Relaxed structures: Ag4GeSb3Te8

In Ag4GeSb3Te8, one Te atom in 16 (next to 3 Ag and 3 Sb) was replaced by P, Se or Br. All runs used one cell of 32 atoms, in which the atoms and the lattice relaxed.

Ag4GeSb3Te8 (R-3m), relaxed in PBEsol:
{"group": "R-3m", "cell": {"a": 8.474, "c": 20.316}, "sites": [["Ag", "3a", 0, 0, 0], ["Ag", "9e", 0, 0.5, 0], ["Ge", "3b", 0, 0, 0.5], ["Sb", "9d", 0, 0.5, 0.5], ["Te", "6c", 0, 0, 0.256], ["Te", "18h", 0.0066, 0.5033, 0.2542]]}

Ag4GeSb3Te8 (R-3m), relaxed in HSE06:
{"group": "R-3m", "cell": {"a": 8.552, "c": 20.781}, "sites": [["Ag", "3a", 0, 0, 0], ["Ag", "9e", 0, 0.5, 0], ["Ge", "3b", 0, 0, 0.5], ["Sb", "9d", 0, 0.5, 0.5], ["Te", "6c", 0, 0, 0.2526], ["Te", "18h", 0.0056, 0.5028, 0.2512]]}

P substituting for Te (next to 3 Ag and 3 Sb) in Ag4GeSb3Te8 (R-3m), 1 in 16, relaxed in r2SCAN:
{"group": "R3m", "cell": {"a": 8.497, "c": 41.539}, "sites": [["Ag", "3a", 0, 0, 0.5], ["Ag", "3a", 0, 0, 0.9997], ["Ag", "9b", 0.0328, 0.5164, 0.5043], ["Ag", "9b", 0.1696, 0.3392, 0.3319], ["Ge", "3a", 0, 0, 0.2482], ["Ge", "3a", 0, 0, 0.7507], ["P", "3a", 0, 0, 0.8796], ["Sb", "9b", 0.004, 0.502, 0.7502], ["Sb", "9b", 0.1777, 0.3553, 0.581], ["Te", "3a", 0, 0, 0.126], ["Te", "3a", 0, 0, 0.3703], ["Te", "3a", 0, 0, 0.6269], ["Te", "9b", 0.0046, 0.5023, 0.3743], ["Te", "9b", 0.0102, 0.5051, 0.8724], ["Te", "9b", 0.1688, 0.3377, 0.9584], ["Te", "9b", 0.1718, 0.3435, 0.4604]]}

P substituting for Te (next to 3 Ag and 3 Sb) in Ag4GeSb3Te8 (R-3m), 1 in 16, relaxed in PBEsol:
{"group": "R3m", "cell": {"a": 8.407, "c": 40.453}, "sites": [["Ag", "3a", 0, 0, 0.5001], ["Ag", "3a", 0, 0, 0.9999], ["Ag", "9b", 0.0278, 0.5139, 0.5041], ["Ag", "9b", 0.1698, 0.3396, 0.3319], ["Ge", "3a", 0, 0, 0.2493], ["Ge", "3a", 0, 0, 0.7504], ["P", "3a", 0, 0, 0.8767], ["Sb", "9b", 0.0035, 0.5018, 0.7504], ["Sb", "9b", 0.1777, 0.3555, 0.5806], ["Te", "3a", 0, 0, 0.1284], ["Te", "3a", 0, 0, 0.3703], ["Te", "3a", 0, 0, 0.6259], ["Te", "9b", 0.0063, 0.5032, 0.3731], ["Te", "9b", 0.0093, 0.5047, 0.872], ["Te", "9b", 0.1693, 0.3387, 0.9597], ["Te", "9b", 0.1715, 0.3431, 0.4612]]}

P substituting for Te (next to 3 Ag and 3 Sb) in Ag4GeSb3Te8 (R-3m), 1 in 16, relaxed in HSE06:
{"group": "R3m", "cell": {"a": 8.463, "c": 41.614}, "sites": [["Ag", "3a", 0, 0, 0.4998], ["Ag", "3a", 0, 0, 0.9996], ["Ag", "9b", 0.0368, 0.5184, 0.5045], ["Ag", "9b", 0.1697, 0.3394, 0.332], ["Ge", "3a", 0, 0, 0.2478], ["Ge", "3a", 0, 0, 0.7505], ["P", "3a", 0, 0, 0.8809], ["Sb", "9b", 0.0046, 0.5023, 0.7502], ["Sb", "9b", 0.1772, 0.3545, 0.5812], ["Te", "3a", 0, 0, 0.1255], ["Te", "3a", 0, 0, 0.3708], ["Te", "3a", 0, 0, 0.6268], ["Te", "9b", 0.004, 0.502, 0.3748], ["Te", "9b", 0.0101, 0.505, 0.8727], ["Te", "9b", 0.169, 0.3379, 0.9577], ["Te", "9b", 0.1716, 0.3432, 0.4597]]}

Se substituting for Te (next to 3 Ag and 3 Sb) in Ag4GeSb3Te8 (R-3m), 1 in 16, relaxed in r2SCAN:
{"group": "R3m", "cell": {"a": 8.545, "c": 41.445}, "sites": [["Ag", "3a", 0, 0, 0.0003], ["Ag", "3a", 0, 0, 0.5002], ["Ag", "9b", 0.0007, 0.5004, 0.0003], ["Ag", "9b", 0.1725, 0.3449, 0.8319], ["Ge", "3a", 0, 0, 0.2496], ["Ge", "3a", 0, 0, 0.7509], ["Sb", "9b", 0.0062, 0.5031, 0.751], ["Sb", "9b", 0.1677, 0.3354, 0.5831], ["Se", "3a", 0, 0, 0.123], ["Te", "3a", 0, 0, 0.3743], ["Te", "3a", 0, 0, 0.6277], ["Te", "3a", 0, 0, 0.8735], ["Te", "9b", 0.0054, 0.5027, 0.3744], ["Te", "9b", 0.009, 0.5045, 0.8731], ["Te", "9b", 0.1695, 0.3391, 0.9593], ["Te", "9b", 0.1709, 0.3418, 0.4604]]}

Se substituting for Te (next to 3 Ag and 3 Sb) in Ag4GeSb3Te8 (R-3m), 1 in 16, relaxed in PBEsol:
{"group": "R3m", "cell": {"a": 8.449, "c": 40.46}, "sites": [["Ag", "3a", 0, 0, 0.0001], ["Ag", "3a", 0, 0, 0.5002], ["Ag", "9b", 0.0008, 0.5004, 0.0004], ["Ag", "9b", 0.1722, 0.3444, 0.8318], ["Ge", "3a", 0, 0, 0.2498], ["Ge", "3a", 0, 0, 0.7505], ["Sb", "9b", 0.0062, 0.5031, 0.7512], ["Sb", "9b", 0.1677, 0.3353, 0.583], ["Se", "3a", 0, 0, 0.125], ["Te", "3a", 0, 0, 0.3738], ["Te", "3a", 0, 0, 0.6283], ["Te", "3a", 0, 0, 0.8718], ["Te", "9b", 0.0058, 0.5029, 0.3734], ["Te", "9b", 0.009, 0.5045, 0.8723], ["Te", "9b", 0.1701, 0.3401, 0.9603], ["Te", "9b", 0.1708, 0.3416, 0.4611]]}

Se substituting for Te (next to 3 Ag and 3 Sb) in Ag4GeSb3Te8 (R-3m), 1 in 16, relaxed in HSE06:
{"group": "R3m", "cell": {"a": 8.523, "c": 41.459}, "sites": [["Ag", "3a", 0, 0, 0.4999], ["Ag", "3a", 0, 0, 0.9998], ["Ag", "9b", 0.0124, 0.5062, 0.5014], ["Ag", "9b", 0.1671, 0.3342, 0.333], ["Ge", "3a", 0, 0, 0.2489], ["Ge", "3a", 0, 0, 0.7506], ["Sb", "9b", 0.0025, 0.5012, 0.7502], ["Sb", "9b", 0.1699, 0.3397, 0.5824], ["Se", "3a", 0, 0, 0.8781], ["Te", "3a", 0, 0, 0.1258], ["Te", "3a", 0, 0, 0.3728], ["Te", "3a", 0, 0, 0.6252], ["Te", "9b", 0.0055, 0.5027, 0.3746], ["Te", "9b", 0.0083, 0.5041, 0.8733], ["Te", "9b", 0.1693, 0.3385, 0.9583], ["Te", "9b", 0.1707, 0.3414, 0.4597]]}

Br substituting for Te (next to 3 Ag and 3 Sb) in Ag4GeSb3Te8 (R-3m), 1 in 16, relaxed in r2SCAN:
{"group": "R3m", "cell": {"a": 8.588, "c": 41.628}, "sites": [["Ag", "3a", 0, 0, 0.5007], ["Ag", "3a", 0, 0, 0.9998], ["Ag", "9b", 0.0019, 0.5009, 0.5007], ["Ag", "9b", 0.1703, 0.3407, 0.3319], ["Br", "3a", 0, 0, 0.1282], ["Ge", "3a", 0, 0, 0.2507], ["Ge", "3a", 0, 0, 0.7499], ["Sb", "9b", 0.167, 0.334, 0.5829], ["Sb", "9b", 0.1712, 0.3425, 0.083], ["Te", "3a", 0, 0, 0.3751], ["Te", "3a", 0, 0, 0.6252], ["Te", "3a", 0, 0, 0.8731], ["Te", "9b", 0.007, 0.5035, 0.8739], ["Te", "9b", 0.0073, 0.5037, 0.3737], ["Te", "9b", 0.1701, 0.3402, 0.4598], ["Te", "9b", 0.1703, 0.3405, 0.9599]]}

Br substituting for Te (next to 3 Ag and 3 Sb) in Ag4GeSb3Te8 (R-3m), 1 in 16, relaxed in PBEsol:
{"group": "R3m", "cell": {"a": 8.487, "c": 40.58}, "sites": [["Ag", "3a", 0, 0, 0.0001], ["Ag", "3a", 0, 0, 0.5008], ["Ag", "9b", 0.0001, 0.5001, 0.5004], ["Ag", "9b", 0.1691, 0.3382, 0.3323], ["Br", "3a", 0, 0, 0.1274], ["Ge", "3a", 0, 0, 0.2505], ["Ge", "3a", 0, 0, 0.7504], ["Sb", "9b", 0.1672, 0.3344, 0.583], ["Sb", "9b", 0.171, 0.3419, 0.0829], ["Te", "3a", 0, 0, 0.373], ["Te", "3a", 0, 0, 0.6268], ["Te", "3a", 0, 0, 0.8725], ["Te", "9b", 0.0072, 0.5036, 0.3731], ["Te", "9b", 0.0089, 0.5044, 0.8727], ["Te", "9b", 0.17, 0.3401, 0.9607], ["Te", "9b", 0.1705, 0.3409, 0.4611]]}

Br substituting for Te (next to 3 Ag and 3 Sb) in Ag4GeSb3Te8 (R-3m), 1 in 16, relaxed in HSE06:
{"group": "R3m", "cell": {"a": 8.58, "c": 41.593}, "sites": [["Ag", "3a", 0, 0, 0.0002], ["Ag", "3a", 0, 0, 0.4991], ["Ag", "9b", 0.0093, 0.5046, 0.0017], ["Ag", "9b", 0.1673, 0.3347, 0.8325], ["Br", "3a", 0, 0, 0.8733], ["Ge", "3a", 0, 0, 0.2502], ["Ge", "3a", 0, 0, 0.7492], ["Sb", "9b", 0.0012, 0.5006, 0.7504], ["Sb", "9b", 0.01, 0.505, 0.2503], ["Te", "3a", 0, 0, 0.1263], ["Te", "3a", 0, 0, 0.3757], ["Te", "3a", 0, 0, 0.6243], ["Te", "9b", 0.0064, 0.5032, 0.874], ["Te", "9b", 0.0065, 0.5032, 0.3739], ["Te", "9b", 0.1699, 0.3398, 0.4588], ["Te", "9b", 0.17, 0.3401, 0.959]]}
